Relaxed structures: MoIr3

A uniaxial stress strained MoIr3 along [1-100]. Positive strain is tensile. The atoms and the rest of the lattice relaxed, so that the only stress is the imposed one.

MoIr3 (P63/mmc), relaxed in r2SCAN-L (VASP):
{"group": "P6_3/mmc", "cell": {"a": 5.541, "c": 4.415}, "sites": [["Ir", "6h", 0.1666, 0.3331, 0.25], ["Mo", "2d", "1/3", "2/3", 0.75]]}

MoIr3 (P63/mmc), relaxed in revTPSS (VASP):
{"group": "P6_3/mmc", "cell": {"a": 5.486, "c": 4.38}, "sites": [["Ir", "6h", 0.1662, 0.3323, 0.25], ["Mo", "2d", "1/3", "2/3", 0.75]]}

MoIr3 (P63/mmc), relaxed in HSE06 (VASP):
{"group": "P6_3/mmc", "cell": {"a": 5.479, "c": 4.372}, "sites": [["Ir", "6h", 0.1662, 0.3325, 0.25], ["Mo", "2d", "1/3", "2/3", 0.75]]}

MoIr3 (P63/mmc), -1.5% uniaxial strain along [1-100], relaxed in r2SCAN (VASP):
{"group": "Cmcm", "cell": {"a": 5.535, "b": 9.404, "c": 4.41}, "sites": [["Ir", "4c", 0, 0.166, 0.75], ["Ir", "8g", 0.2497, 0.0835, 0.25], ["Mo", "4c", 0, 0.3334, 0.25]]}

MoIr3 (P63/mmc), -1.5% uniaxial strain along [1-100], relaxed in PBEsol (VASP):
{"group": "Cmcm", "cell": {"a": 5.506, "b": 9.355, "c": 4.388}, "sites": [["Ir", "4c", 0, 0.166, 0.75], ["Ir", "8g", 0.2497, 0.0835, 0.25], ["Mo", "4c", 0, 0.3335, 0.25]]}

MoIr3 (P63/mmc), -1.5% uniaxial strain along [1-100], relaxed in r2SCAN-L (VASP):
{"group": "Cmcm", "cell": {"a": 5.563, "b": 9.452, "c": 4.431}, "sites": [["Ir", "4c", 0, 0.1661, 0.75], ["Ir", "8g", 0.2499, 0.0835, 0.25], ["Mo", "4c", 0, 0.3334, 0.25]]}

MoIr3 (P63/mmc), -1.5% uniaxial strain along [1-100], relaxed in HSE06 (VASP):
{"group": "Cmcm", "cell": {"a": 5.502, "b": 9.347, "c": 4.385}, "sites": [["Ir", "4c", 0, 0.1656, 0.75], ["Ir", "8g", 0.2494, 0.0834, 0.25], ["Mo", "4c", 0, 0.3335, 0.25]]}

MoIr3 (P63/mmc), +1.5% uniaxial strain along [1-100], relaxed in r2SCAN (VASP):
{"group": "Cmcm", "cell": {"a": 5.494, "b": 9.691, "c": 4.379}, "sites": [["Ir", "4c", 0, 0.1669, 0.25], ["Ir", "8g", 0.2496, 0.083, 0.75], ["Mo", "4c", 0, 0.3333, 0.75]]}

MoIr3 (P63/mmc), +1.5% uniaxial strain along [1-100], relaxed in PBEsol (VASP):
{"group": "Cmcm", "cell": {"a": 5.465, "b": 9.64, "c": 4.357}, "sites": [["Ir", "4c", 0, 0.1669, 0.25], ["Ir", "8g", 0.2496, 0.083, 0.75], ["Mo", "4c", 0, 0.3333, 0.75]]}

MoIr3 (P63/mmc), +1.5% uniaxial strain along [1-100], relaxed in r2SCAN-L (VASP):
{"group": "Cmcm", "cell": {"a": 5.522, "b": 9.74, "c": 4.399}, "sites": [["Ir", "4c", 0, 0.1671, 0.25], ["Ir", "8g", 0.2497, 0.0831, 0.75], ["Mo", "4c", 0, 0.3334, 0.75]]}

MoIr3 (P63/mmc), +1.5% uniaxial strain along [1-100], relaxed in HSE06 (VASP):
{"group": "Cmcm", "cell": {"a": 5.459, "b": 9.632, "c": 4.358}, "sites": [["Ir", "4c", 0, 0.1669, 0.25], ["Ir", "8g", 0.2492, 0.0829, 0.75], ["Mo", "4c", 0, 0.3332, 0.75]]}

MoIr3 (P63/mmc), +3% uniaxial strain along [1-100], relaxed in r2SCAN (VASP):
{"group": "Cmcm", "cell": {"a": 5.478, "b": 9.834, "c": 4.362}, "sites": [["Ir", "4c", 0, 0.1674, 0.25], ["Ir", "8g", 0.2495, 0.0828, 0.75], ["Mo", "4c", 0, 0.3335, 0.75]]}

MoIr3 (P63/mmc), +3% uniaxial strain along [1-100], relaxed in PBEsol (VASP):
{"group": "Cmcm", "cell": {"a": 5.45, "b": 9.783, "c": 4.341}, "sites": [["Ir", "4c", 0, 0.1673, 0.25], ["Ir", "8g", 0.2495, 0.0828, 0.75], ["Mo", "4c", 0, 0.3333, 0.75]]}

MoIr3 (P63/mmc), +3% uniaxial strain along [1-100], relaxed in r2SCAN-L (VASP):
{"group": "Cmcm", "cell": {"a": 5.505, "b": 9.884, "c": 4.383}, "sites": [["Ir", "4c", 0, 0.1677, 0.25], ["Ir", "8g", 0.2496, 0.0828, 0.75], ["Mo", "4c", 0, 0.3336, 0.75]]}

MoIr3 (P63/mmc), +3% uniaxial strain along [1-100], relaxed in revTPSS (VASP):
{"group": "Cmcm", "cell": {"a": 5.452, "b": 9.787, "c": 4.348}, "sites": [["Ir", "4c", 0, 0.1669, 0.25], ["Ir", "8g", 0.2491, 0.0826, 0.75], ["Mo", "4c", 0, 0.3331, 0.75]]}

MoIr3 (P63/mmc), +3% uniaxial strain along [1-100], relaxed in HSE06 (VASP):
{"group": "Cmcm", "cell": {"a": 5.442, "b": 9.774, "c": 4.342}, "sites": [["Ir", "4c", 0, 0.1675, 0.25], ["Ir", "8g", 0.2492, 0.0827, 0.75], ["Mo", "4c", 0, 0.3333, 0.75]]}

MoIr3 (P63/mmc), +3% uniaxial strain along [1-100], other dimensions held, relaxed in r2SCAN (VASP):
{"group": "Cmcm", "cell": {"a": 5.512, "b": 9.834, "c": 4.395}, "sites": [["Ir", "4c", 0, 0.1671, 0.25], ["Ir", "8g", 0.2495, 0.0829, 0.75], ["Mo", "4c", 0, 0.3335, 0.75]]}

MoIr3 (P63/mmc), +3% uniaxial strain along [1-100], other dimensions held, relaxed in PBEsol (VASP):
{"group": "Cmcm", "cell": {"a": 5.484, "b": 9.783, "c": 4.373}, "sites": [["Ir", "4c", 0, 0.1671, 0.25], ["Ir", "8g", 0.2495, 0.0829, 0.75], ["Mo", "4c", 0, 0.3334, 0.75]]}

MoIr3 (P63/mmc), +3% uniaxial strain along [1-100], other dimensions held, relaxed in r2SCAN-L (VASP):
{"group": "Cmcm", "cell": {"a": 5.54, "b": 9.884, "c": 4.416}, "sites": [["Ir", "4c", 0, 0.1674, 0.25], ["Ir", "8g", 0.2496, 0.083, 0.75], ["Mo", "4c", 0, 0.3336, 0.75]]}

MoIr3 (P63/mmc), +3% uniaxial strain along [1-100], other dimensions held, relaxed in HSE06 (VASP):
{"group": "Cmcm", "cell": {"a": 5.479, "b": 9.774, "c": 4.372}, "sites": [["Ir", "4c", 0, 0.1672, 0.25], ["Ir", "8g", 0.2491, 0.0828, 0.75], ["Mo", "4c", 0, 0.3333, 0.75]]}
